Relaxed structures: Mn3Pd12Sb

One point defect at a time was put into Mn3Pd12Sb: Mn vacancy (site 1 of 2); Sb-on-Mn antisite (site 2 of 2); Mn-on-Pd antisite (site 5 of 5). The perfect cell has 32 atoms. Its lattice was held, and the atoms relaxed.

Mn3Pd12Sb (P4/mmm), spin-polarized, relaxed in r2SCAN:
{"group": "P4/mmm", "cell": {"a": 3.947, "c": 15.607}, "sites": [["Mn", "1a", 0, 0, 0], ["Mn", "2g", 0, 0, 0.2449], ["Pd", "1c", 0.5, 0.5, 0], ["Pd", "1d", 0.5, 0.5, 0.5], ["Pd", "2h", 0.5, 0.5, 0.2466], ["Pd", "4i", 0, 0.5, 0.1227], ["Pd", "4i", 0, 0.5, 0.3704], ["Sb", "1b", 0, 0, 0.5]]}

A neutral Mn vacancy (site 1 of 2) in Mn3Pd12Sb (P4/mmm), 32-atom cell, spin-polarized, relaxed in r2SCAN:
{"group": "I4/mmm", "cell": {"a": 5.582, "c": 31.214}, "sites": [["Mn", "2b", 0, 0, 0.5], ["Mn", "4e", 0, 0, 0.1225], ["Mn", "4e", 0, 0, 0.3802], ["Pd", "4c", 0, 0.5, 0], ["Pd", "4d", 0, 0.5, 0.25], ["Pd", "8g", 0, 0.5, 0.1221], ["Pd", "16m", 0.2473, 0.2473, 0.0599], ["Pd", "16m", 0.2496, 0.2496, 0.3155], ["Sb", "4e", 0, 0, 0.2497]]}

A neutral Mn vacancy (site 1 of 2) in Mn3Pd12Sb (P4/mmm), 32-atom cell, spin-polarized, relaxed in PBEsol:
{"group": "I4/mmm", "cell": {"a": 5.52, "c": 30.86}, "sites": [["Mn", "2b", 0, 0, 0.5], ["Mn", "4e", 0, 0, 0.1214], ["Mn", "4e", 0, 0, 0.3804], ["Pd", "4c", 0, 0.5, 0], ["Pd", "4d", 0, 0.5, 0.25], ["Pd", "8g", 0, 0.5, 0.1219], ["Pd", "16m", 0.2485, 0.2485, 0.0598], ["Pd", "16m", 0.25, 0.25, 0.1839], ["Sb", "4e", 0, 0, 0.2501]]}

A neutral Sb-on-Mn antisite (site 2 of 2) in Mn3Pd12Sb (P4/mmm), 32-atom cell, spin-polarized, relaxed in r2SCAN:
{"group": "I4mm", "cell": {"a": 5.582, "c": 31.214}, "sites": [["Mn", "2a", 0, 0, 0.3777], ["Mn", "2a", 0, 0, 0.4985], ["Mn", "2a", 0, 0, 0.6226], ["Mn", "2a", 0, 0, 0.8782], ["Mn", "2a", 0, 0, 0.9982], ["Pd", "4b", 0, 0.5, 0.1237], ["Pd", "4b", 0, 0.5, 0.2504], ["Pd", "4b", 0, 0.5, 0.3765], ["Pd", "4b", 0, 0.5, 0.4992], ["Pd", "8c", 0.2477, 0.2477, 0.5602], ["Pd", "8c", 0.249, 0.249, 0.6864], ["Pd", "8c", 0.2495, 0.2495, 0.438], ["Pd", "8c", 0.2496, 0.2496, 0.8154], ["Sb", "2a", 0, 0, 0.1209], ["Sb", "2a", 0, 0, 0.2527], ["Sb", "2a", 0, 0, 0.7512]]}

A neutral Sb-on-Mn antisite (site 2 of 2) in Mn3Pd12Sb (P4/mmm), 32-atom cell, spin-polarized, relaxed in PBEsol:
{"group": "I4mm", "cell": {"a": 5.52, "c": 30.86}, "sites": [["Mn", "2a", 0, 0, 0.3783], ["Mn", "2a", 0, 0, 0.4983], ["Mn", "2a", 0, 0, 0.6222], ["Mn", "2a", 0, 0, 0.8782], ["Mn", "2a", 0, 0, 0.9983], ["Pd", "4b", 0, 0.5, 0.1233], ["Pd", "4b", 0, 0.5, 0.2507], ["Pd", "4b", 0, 0.5, 0.3769], ["Pd", "4b", 0, 0.5, 0.4991], ["Pd", "8c", 0.2472, 0.2472, 0.5597], ["Pd", "8c", 0.2481, 0.2481, 0.6862], ["Pd", "8c", 0.2499, 0.2499, 0.316], ["Pd", "8c", 0.2499, 0.2499, 0.4381], ["Sb", "2a", 0, 0, 0.1208], ["Sb", "2a", 0, 0, 0.252], ["Sb", "2a", 0, 0, 0.752]]}

A neutral Mn-on-Pd antisite (site 5 of 5) in Mn3Pd12Sb (P4/mmm), 32-atom cell, spin-polarized, relaxed in r2SCAN:
32
Lattice="-3.9472 3.9472 0 -3.9472 -3.9472 0 3.9472 0 15.6071" pbc="T T T"
Pd -3.947 -1.974 1.908
Pd -5.921 0 1.913
Pd -1.974 0 1.913
Pd -3.947 1.974 1.885
Mn 0 -0.102 3.748
Mn -3.947 0.102 3.748
Pd -2.055 -1.974 3.867
Pd -1.892 1.974 3.867
Mn -3.947 -1.974 5.719
Pd -5.921 0 5.775
Pd -1.974 0 5.775
Pd -3.947 1.974 5.797
Pd -2.125 -1.974 7.765
Pd -1.822 1.974 7.765
Sb 0 -0.107 7.89
Sb -3.947 0.107 7.89
Pd 0 -1.974 9.829
Pd -1.974 0 9.827
Pd 1.974 0 9.827
Pd 0 1.974 9.89
Pd -1.959 -1.974 11.765
Mn -3.947 -0.009 11.813
Mn 0 0.009 11.813
Pd -1.988 1.974 11.765
Pd 0 -1.974 13.695
Pd -1.974 0 13.693
Pd 1.974 0 13.693
Pd 0 1.974 13.696
Mn 0 -3.939 15.597
Pd -1.969 -1.974 15.602
Pd 1.969 -1.974 15.602
Mn 0 -0.008 15.597

A neutral Mn-on-Pd antisite (site 5 of 5) in Mn3Pd12Sb (P4/mmm), 32-atom cell, spin-polarized, relaxed in PBEsol:
32
Lattice="-3.9036 3.9036 0 -3.9036 -3.9036 0 3.9036 0 15.4301" pbc="T T T"
Pd -3.904 -1.952 1.885
Pd -5.855 0 1.897
Pd -1.952 0 1.897
Pd -3.904 1.952 1.878
Mn 0 -0.085 3.707
Mn -3.904 0.085 3.707
Pd -2.032 -1.952 3.819
Pd -1.872 1.952 3.819
Mn -3.904 -1.952 5.657
Pd -5.855 0 5.7
Pd -1.952 0 5.7
Pd -3.904 1.952 5.696
Pd -2.072 -1.952 7.677
Pd -1.831 1.952 7.677
Sb 0 -0.088 7.78
Sb -3.904 0.088 7.78
Pd 0 -1.952 9.727
Pd -1.952 0 9.732
Pd 1.952 0 9.732
Pd 0 1.952 9.774
Pd -1.942 -1.952 11.636
Pd -1.962 1.952 11.636
Mn -3.904 -0.005 11.681
Mn 0 0.005 11.681
Pd 0 -1.952 13.542
Pd -1.952 0 13.54
Pd 1.952 0 13.54
Pd 0 1.952 13.543
Mn 0 -3.896 15.422
Pd -1.95 -1.952 15.429
Pd 1.95 -1.952 15.429
Mn 0 -0.008 15.422
